Relaxed structures: Cu2Ge4Sb5As

In Cu2Ge4Sb5As, every Cu atom was replaced by Li or Ag. Each began in the structure of Cu2Ge4Sb5As, and the atoms and the lattice relaxed within its symmetry.

Cu2Ge4Sb5As (Cm), relaxed in r2SCAN+SOC:
{"group": "Cm", "cell": {"a": 7.328, "b": 12.64, "c": 7.327, "beta": 109.29}, "sites": [["As", "2a", 0.3593, 0.5, 0.6392], ["Cu", "2a", 0.0202, 0.5, 0.5075], ["Cu", "2a", 0.4947, 0.5, 0.9764], ["Ge", "4b", 0.4834, 0.3438, 0.5156], ["Ge", "4b", 0.4874, 0.1652, 0.0143], ["Sb", "2a", 0.3528, 0, 0.1475], ["Sb", "4b", 0.3727, 0.3459, 0.1254], ["Sb", "4b", 0.3751, 0.1583, 0.6275]]}

Cu2Ge4Sb5As (Cm), relaxed in HSEsol+SOC:
{"group": "Cm", "cell": {"a": 7.261, "b": 12.492, "c": 7.263, "beta": 109.22}, "sites": [["As", "2a", 0.3609, 0.5, 0.6374], ["Cu", "2a", 0.0205, 0.5, 0.5074], ["Cu", "2a", 0.4949, 0.5, 0.9757], ["Ge", "4b", 0.4838, 0.3436, 0.5149], ["Ge", "4b", 0.4872, 0.1652, 0.0147], ["Sb", "2a", 0.3531, 0, 0.1473], ["Sb", "4b", 0.3718, 0.3453, 0.1261], ["Sb", "4b", 0.3744, 0.1595, 0.6285]]}

Li2Ge4Sb5As (Cm), relaxed in PBEsol:
{"group": "Cm", "cell": {"a": 7.511, "b": 12.624, "c": 7.519, "beta": 111.32}, "sites": [["As", "2a", 0.3829, 0.5, 0.6196], ["Ge", "4b", 0.4807, 0.1666, 0.018], ["Ge", "4b", 0.487, 0.3404, 0.5137], ["Li", "2a", 0.0359, 0.5, 0.5143], ["Li", "2a", 0.4862, 0.5, 0.9637], ["Sb", "2a", 0.3562, 0, 0.1422], ["Sb", "4b", 0.3627, 0.3426, 0.1314], ["Sb", "4b", 0.3709, 0.1639, 0.6351]]}

Li2Ge4Sb5As (Cm), relaxed in r2SCAN+SOC:
{"group": "Cm", "cell": {"a": 7.556, "b": 12.735, "c": 7.561, "beta": 111.39}, "sites": [["As", "2a", 0.3824, 0.5, 0.6191], ["Ge", "4b", 0.4823, 0.1667, 0.0175], ["Ge", "4b", 0.4856, 0.3413, 0.5143], ["Li", "2a", 0.0331, 0.5, 0.5133], ["Li", "2a", 0.4879, 0.5, 0.9657], ["Sb", "2a", 0.3604, 0, 0.1385], ["Sb", "4b", 0.363, 0.3404, 0.1322], ["Sb", "4b", 0.3692, 0.1662, 0.6356]]}

Li2Ge4Sb5As (Cm), relaxed in HSE06:
{"group": "Cm", "cell": {"a": 7.527, "b": 12.715, "c": 7.531, "beta": 111.23}, "sites": [["As", "2a", 0.381, 0.5, 0.6201], ["Ge", "4b", 0.4826, 0.1665, 0.0174], ["Ge", "4b", 0.4856, 0.3413, 0.5145], ["Li", "2a", 0.0323, 0.5, 0.5118], ["Li", "2a", 0.4892, 0.5, 0.9664], ["Sb", "2a", 0.3599, 0, 0.1388], ["Sb", "4b", 0.3635, 0.3404, 0.1323], ["Sb", "4b", 0.3691, 0.1661, 0.6354]]}

Li2Ge4Sb5As (Cm), relaxed in HSEsol+SOC:
{"group": "Cm", "cell": {"a": 7.455, "b": 12.593, "c": 7.461, "beta": 111.29}, "sites": [["As", "2a", 0.3816, 0.5, 0.6198], ["Ge", "4b", 0.4822, 0.1663, 0.0174], ["Ge", "4b", 0.4864, 0.3412, 0.514], ["Li", "2a", 0.0326, 0.5, 0.5135], ["Li", "2a", 0.4872, 0.5, 0.9661], ["Sb", "2a", 0.3585, 0, 0.14], ["Sb", "4b", 0.3635, 0.3407, 0.1318], ["Sb", "4b", 0.37, 0.1659, 0.6351]]}

Ag2Ge4Sb5As (Cm), relaxed in PBEsol:
{"group": "Cm", "cell": {"a": 7.556, "b": 12.813, "c": 7.542, "beta": 111.08}, "sites": [["Ag", "2a", 0.0187, 0.5, 0.5142], ["Ag", "2a", 0.4891, 0.5, 0.9762], ["As", "2a", 0.3754, 0.5, 0.6205], ["Ge", "4b", 0.4858, 0.3407, 0.5146], ["Ge", "4b", 0.4866, 0.1676, 0.0149], ["Sb", "2a", 0.3655, 0, 0.1352], ["Sb", "4b", 0.3659, 0.3397, 0.1317], ["Sb", "4b", 0.3694, 0.1653, 0.6338]]}

Ag2Ge4Sb5As (Cm), relaxed in r2SCAN+SOC:
{"group": "Cm", "cell": {"a": 7.602, "b": 12.862, "c": 7.594, "beta": 111.04}, "sites": [["Ag", "2a", 0.0184, 0.5, 0.5142], ["Ag", "2a", 0.489, 0.5, 0.9762], ["As", "2a", 0.3776, 0.5, 0.6188], ["Ge", "4b", 0.4859, 0.341, 0.5142], ["Ge", "4b", 0.4866, 0.1675, 0.0149], ["Sb", "2a", 0.3668, 0, 0.1337], ["Sb", "4b", 0.3649, 0.3383, 0.1324], ["Sb", "4b", 0.3688, 0.1669, 0.6351]]}

Ag2Ge4Sb5As (Cm), relaxed in HSE06:
{"group": "Cm", "cell": {"a": 7.593, "b": 12.838, "c": 7.592, "beta": 110.83}, "sites": [["Ag", "2a", 0.0171, 0.5, 0.5126], ["Ag", "2a", 0.4896, 0.5, 0.9763], ["As", "2a", 0.3779, 0.5, 0.6181], ["Ge", "4b", 0.486, 0.341, 0.5141], ["Ge", "4b", 0.4869, 0.1675, 0.015], ["Sb", "2a", 0.3675, 0, 0.1325], ["Sb", "4b", 0.3647, 0.3374, 0.1332], ["Sb", "4b", 0.3683, 0.1681, 0.636]]}

Ag2Ge4Sb5As (Cm), relaxed in HSEsol+SOC:
{"group": "Cm", "cell": {"a": 7.5, "b": 12.71, "c": 7.503, "beta": 110.65}, "sites": [["Ag", "2a", 0.0168, 0.5, 0.5131], ["Ag", "2a", 0.489, 0.5, 0.9766], ["As", "2a", 0.3767, 0.5, 0.6195], ["Ge", "4b", 0.4862, 0.3413, 0.5138], ["Ge", "4b", 0.487, 0.1672, 0.0148], ["Sb", "2a", 0.3662, 0, 0.1339], ["Sb", "4b", 0.3653, 0.3379, 0.1326], ["Sb", "4b", 0.3691, 0.1676, 0.6354]]}
